Relaxed structures: Y2Si2O7

Biaxial strain was applied to Y2Si2O7 in the (100) plane. Positive strain is tensile. The atoms and the rest of the lattice relaxed, so that the only stress is the imposed one.

Y2Si2O7 (C2/m), -0.75% biaxial strain in the (100) plane, relaxed in r2SCAN (our DFT code):
{"group": "C2/m", "cell": {"a": 6.917, "b": 8.924, "c": 4.697, "beta": 101.4}, "sites": [["O", "2c", 0, 0, 0.5], ["O", "4i", 0.1211, 0.5, 0.2837], ["O", "8j", 0.2369, 0.1498, 0.2239], ["Si", "4i", 0.2182, 0, 0.4148], ["Y", "4g", 0, 0.305, 0]]}

Y2Si2O7 (C2/m), -0.75% biaxial strain in the (100) plane, relaxed in vdW-DF3-opt2 (Quantum ESPRESSO):
{"group": "C2/m", "cell": {"a": 6.932, "b": 8.922, "c": 4.716, "beta": 101.38}, "sites": [["O", "2c", 0, 0, 0.5], ["O", "4i", 0.119, 0.5, 0.2815], ["O", "8j", 0.2382, 0.1512, 0.224], ["Si", "4i", 0.2198, 0, 0.4155], ["Y", "4g", 0, 0.3044, 0]]}

Y2Si2O7 (C2/m), +0.75% biaxial strain in the (100) plane, relaxed in r2SCAN (our DFT code):
{"group": "C2/m", "cell": {"a": 6.851, "b": 9.059, "c": 4.769, "beta": 102.19}, "sites": [["O", "2c", 0, 0, 0.5], ["O", "4i", 0.1194, 0.5, 0.2876], ["O", "8j", 0.2345, 0.1481, 0.221], ["Si", "4i", 0.2175, 0, 0.4108], ["Y", "4g", 0, 0.308, 0]]}

Y2Si2O7 (C2/m), +0.75% biaxial strain in the (100) plane, relaxed in vdW-DF3-opt2 (Quantum ESPRESSO):
{"group": "C2/m", "cell": {"a": 6.865, "b": 9.057, "c": 4.787, "beta": 102.18}, "sites": [["O", "2c", 0, 0, 0.5], ["O", "4i", 0.1173, 0.5, 0.2856], ["O", "8j", 0.2357, 0.1495, 0.2209], ["Si", "4i", 0.219, 0, 0.4112], ["Y", "4g", 0, 0.3074, 0]]}

Y2Si2O7 (C2/m), +1.5% biaxial strain in the (100) plane, relaxed in r2SCAN (our DFT code):
{"group": "C2/m", "cell": {"a": 6.818, "b": 9.126, "c": 4.804, "beta": 102.57}, "sites": [["O", "2c", 0, 0, 0.5], ["O", "4i", 0.1185, 0.5, 0.2893], ["O", "8j", 0.2333, 0.1473, 0.2198], ["Si", "4i", 0.2172, 0, 0.4089], ["Y", "4g", 0, 0.3093, 0]]}

Y2Si2O7 (C2/m), +1.5% biaxial strain in the (100) plane, relaxed in vdW-DF3-opt2 (Quantum ESPRESSO):
{"group": "C2/m", "cell": {"a": 6.831, "b": 9.124, "c": 4.823, "beta": 102.56}, "sites": [["O", "2c", 0, 0, 0.5], ["O", "4i", 0.1164, 0.5, 0.2874], ["O", "8j", 0.2345, 0.1487, 0.2195], ["Si", "4i", 0.2187, 0, 0.4092], ["Y", "4g", 0, 0.3088, 0]]}

Y2Si2O7 (C2/m), +1.5% biaxial strain in the (100) plane, relaxed in r2SCAN+D3(BJ) (our DFT code):
{"group": "C2/m", "cell": {"a": 6.807, "b": 9.092, "c": 4.791, "beta": 102.49}, "sites": [["O", "2c", 0, 0, 0.5], ["O", "4i", 0.1182, 0.5, 0.2886], ["O", "8j", 0.2339, 0.1477, 0.2204], ["Si", "4i", 0.2177, 0, 0.4095], ["Y", "4g", 0, 0.3088, 0]]}

Y2Si2O7 (C2/m), +1.5% biaxial strain in the (100) plane, other dimensions held, relaxed in r2SCAN (our DFT code):
{"group": "C2/m", "cell": {"a": 6.888, "b": 9.126, "c": 4.804, "beta": 101.97}, "sites": [["O", "2c", 0, 0, 0.5], ["O", "4i", 0.1207, 0.5, 0.2894], ["O", "8j", 0.2334, 0.1473, 0.2202], ["Si", "4i", 0.2168, 0, 0.4102], ["Y", "4g", 0, 0.3089, 0]]}

Y2Si2O7 (C2/m), +1.5% biaxial strain in the (100) plane, other dimensions held, relaxed in vdW-DF3-opt2 (Quantum ESPRESSO):
{"group": "C2/m", "cell": {"a": 6.903, "b": 9.124, "c": 4.823, "beta": 101.95}, "sites": [["O", "2c", 0, 0, 0.5], ["O", "4i", 0.1186, 0.5, 0.2875], ["O", "8j", 0.2345, 0.1487, 0.2198], ["Si", "4i", 0.2182, 0, 0.4106], ["Y", "4g", 0, 0.3084, 0]]}
